Crystal record: ScNb2Ni2O9 (Cmc21)

The starting structure is that of PbBi2Nb2O9 (Cmc21), with Bi replaced by Ni, and Pb replaced by Sc.

Method
VASP relaxed the atoms and the lattice in PBE+U, with PBE PAW potentials (O, Sc_sv, Ni_pv, Nb_pv), a 520 eV cutoff, Gaussian smearing of 0.05 eV, U = 6.2 eV on Ni d and 4×4×4 k-points along the computed cell's own vectors. r2SCAN was run once at that geometry, with no U, from the same starting spins. The spins are collinear and spin–orbit coupling is left out, so no moment has an orbital part. An atom's moment is the part within a sphere round it, so the atoms' moments needn't add up to the cell's. In a test, such moments on V to Ni lay typically 0.2 to 0.4 μB from measured ordered moments. In a test, a search of spin orders like the one below ended with antiparallel spins for three in four known antiferromagnets, and with parallel ones for seven in eight ferromagnets.

Computing times, on virtual CPUs of a shared Intel Xeon server
Method | k-points | Work | Runs | Total CPU time
PBE+U (VASP) | 4×4×4 | 1 cell of 28 atoms, relaxed | 12 | 22 h
r2SCAN (VASP) | 4×4×4 | 1 cell of 28 atoms, fixed geometry | 1 | 2.3 h
A total includes any relaxation, mostly from another method's geometry, and further runs for band edges, spin states, other properties or references, whose cells and meshes can differ.

The atoms moved far, or the cell changed much in shape, as it relaxed. So its bonds may not be those of the starting structure. In a metal, r2SCAN tends to overstate moments. The PBE+U formation energy is against the pure elements, each relaxed by the same method but with no U on Ni. It includes the fitted corrections of Wang et al. (2021) that the Materials Project uses: −0.687 eV for each O and −2.541 eV for each Ni. In a test on known compounds, such values lay typically 0.05 eV per atom from measured enthalpies, and over 0.18 in one case of ten. It doesn't show whether the crystal is stable against other compounds.

Results
Property | Method and value
Net spin moment of the 28-atom cell | PBE+U gives 6.00 μB, r2SCAN gives 6.01 μB
Formation energy | PBE+U gives −2.473 eV/atom
Volume | PBE+U gives 12.67 Å³ per atom

In PBE+U the state given has parallel spins, and no gap or one of under 0.1 eV. Its spins started with sizes of 1 μB on Ni and 0.6 μB on Nb. The crystal was first relaxed from a start with parallel spins, and two other patterns of signs were then tried at that geometry. The first state is the one given. The nearest other had antiparallel spins that cancel, and lay 104 meV per atom of Ni above it. An order that wasn't tried may lie lower. The relaxation kept the symmetry of the atoms and their starting spins. Any distortions of under 0.02 Å were then averaged out.

Structure
The crystal is orthorhombic, Cmc21 (No. 36), with a = 25.185 Å, b = 5.186 Å, c = 5.431 Å. These and the sites are of the conventional cell, and the computed one has 28 atoms.

Element | Site | Position | Spin moment in PBE+U (μB) | Spin moment in r2SCAN (μB)
O | 8b | 0.1541, 0.3755, 0.3025 | 0.02 | 0.03
O | 8b | 0.0530, 0.4438, 0.0327 | 0.00 | 0.00
O | 8b | 0.0882, 0.0839, 0.6544 | 0.00 | 0.00
O | 8b | 0.2592, 0.1698, 0.4138 | −0.21 | 0.04
O | 4a | 0, 0.1156, 0.3877 | 0.00 | 0.00
Sc | 4a | 0, 0.7478, 0.2502 | 0.00 | 0.00
Ni | 8b | 0.2876, 0.1108, 0.0940 | 1.66 | 1.35
Nb | 8b | 0.0871, 0.2497, 0.3156 | 0.03 | 0.03